Relaxed structures: Ca2PdCd

The outermost plane of Ca on both faces of a (010) film of Ca2PdCd was replaced by Sr, Ba or La. The film has 16 atoms in its cell. They relaxed, at the in-plane lattice that an earlier step gave it.

A (010) film of Ca2PdCd, about 8 Å thick (on the ordered crystal's own axes), relaxed in PBE (GPAW):
16
Lattice="11.3585 0 0 0 4.5852 0 0 0 19.2267" pbc="T T F"
Cd 10.84 0 6.33
Ca 3.715 2.293 6.528
Ca 7.38 0 6.602
Pd 0.881 2.293 7.011
Pd 6.461 2.293 8.278
Cd 4.805 0 8.383
Ca 9.777 2.293 8.585
Ca 1.575 0 8.818
Ca 7.254 0 10.409
Ca 4.098 2.293 10.641
Cd 10.484 0 10.844
Pd 0.782 2.293 10.949
Pd 6.56 2.293 12.216
Ca 1.701 0 12.625
Ca 9.394 2.293 12.699
Cd 5.16 0 12.896

A (010) film of Ca2PdCd, about 8 Å thick (on the ordered crystal's own axes), with Sr for the outermost Ca, relaxed in PBE (GPAW):
16
Lattice="11.3585 0 0 0 4.5852 0 0 0 19.5636" pbc="T T F"
Sr 3.612 2.293 6.363
Sr 7.422 0 6.489
Cd 10.956 0 6.473
Pd 0.82 2.293 7.306
Pd 6.486 2.293 8.435
Cd 4.809 0 8.468
Ca 9.757 2.293 8.825
Ca 1.57 0 9.059
Ca 7.25 0 10.504
Ca 4.078 2.293 10.739
Cd 10.489 0 11.095
Pd 0.807 2.293 11.128
Pd 6.499 2.293 12.258
Sr 1.743 0 13.075
Cd 5.277 0 13.091
Sr 9.292 2.293 13.2

A (010) film of Ca2PdCd, about 8 Å thick (on the ordered crystal's own axes), with Ba for the outermost Ca, relaxed in PBE (GPAW):
16
Lattice="11.3585 0 0 0 4.5852 0 0 0 19.5636" pbc="T T F"
Ba 3.42 2.293 6.065
Ba 7.486 0 6.301
Cd 11.124 0 6.454
Pd 0.806 2.293 7.463
Cd 4.778 0 8.341
Pd 6.518 2.293 8.409
Ca 9.747 2.293 8.932
Ca 1.556 0 9.167
Ca 7.235 0 10.397
Ca 4.068 2.293 10.632
Cd 10.457 0 11.222
Pd 0.838 2.293 11.154
Pd 6.485 2.293 12.1
Cd 5.445 0 13.11
Ba 1.806 0 13.263
Ba 9.099 2.293 13.499
